Computed properties of Cs2RbK3TeS2Se3 (P1)

This crystal was modelled from RbKTeSe (P3m1) by replacing 66.7% of the Te by S in an ordered pattern, then replacing 66.7% of the Rb by Cs in an ordered pattern.

How was it computed?
Our DFT code relaxed the cell in HSE06, with our DFT code's soft PAW datasets, plane waves to 420 eV, Gaussian smearing of 0.02 eV, and energies, forces and stresses corrected to twice the k-points along each axis by r2SCAN's change. A copy was also relaxed with r2SCAN (our DFT code) and the machine-learned potential PET-MAD-S 1.6.

Computing times, on virtual CPUs of a shared AMD EPYC server
Method | k-points | One run
HSE06 (our DFT code) | 2×2×2 | 86 s on 1 CPU
r2SCAN (our DFT code) | 4×4×4 | 2.1 min on 2 CPUs
LAK (VASP) | 4×4×4 | not given
PET-MAD-S 1.6 | n/a | under 1 s on 1 CPU
One run is the wall time to compute the 12-atom cell from scratch, at fixed geometry with those k-points, plus any analysis of its bands, orbitals and charges, which differs between methods. Semilocal runs correct the energies, forces and stresses of HSE06 (our DFT code) for a coarse k-mesh, and a single run's time leaves them out.

Spin-orbit coupling is left out of the properties listed below, though the crystal holds Te. The formation energy's elemental references include the S8 molecule. The HSE06 k-mesh is coarse, which can put its gap about 0.05 eV off.

Where are the atoms?
The crystal is triclinic (P1). Its primitive cell in extended XYZ format, in Å:
12
Lattice="2.7013 4.6171 6.4004 -5.349 -0.0138 6.3874 2.7105 -4.6606 6.4294" pbc="T T T"
K 0.009 -2.992 9.504
K -2.733 1.437 9.469
K 2.8 1.472 9.499
Se 2.727 -1.613 8.345
Se 0.066 3.105 8.284
Se -2.671 -1.582 8.26
Rb 5.236 0.048 12.688
Cs 0.203 0.082 6.255
Cs 0.053 -0.236 12.675
S 2.751 -1.574 10.614
S -2.671 -1.602 10.541
Te -0.018 3.101 10.863

What does the calculation predict?
Property | HSE06 | r2SCAN | PET-MAD-S 1.6
Band gap (eV) | 1.87 | 1.22 | n/a
Formation energy (eV/atom) | −1.018 | −1.098 | −1.111
Volume per atom (Å³) | 39.89 | 39.42 | 39.05
Bulk modulus (GPa) | n/a | n/a | 15

In HSE06 the gap is indirect. Local-orbital LDA in the program SIESTA disagrees on the volume per atom, giving 34.73 Å³.

What is known of its stability?
At 0 K, HSE06 finds no imaginary vibration at the zone centre.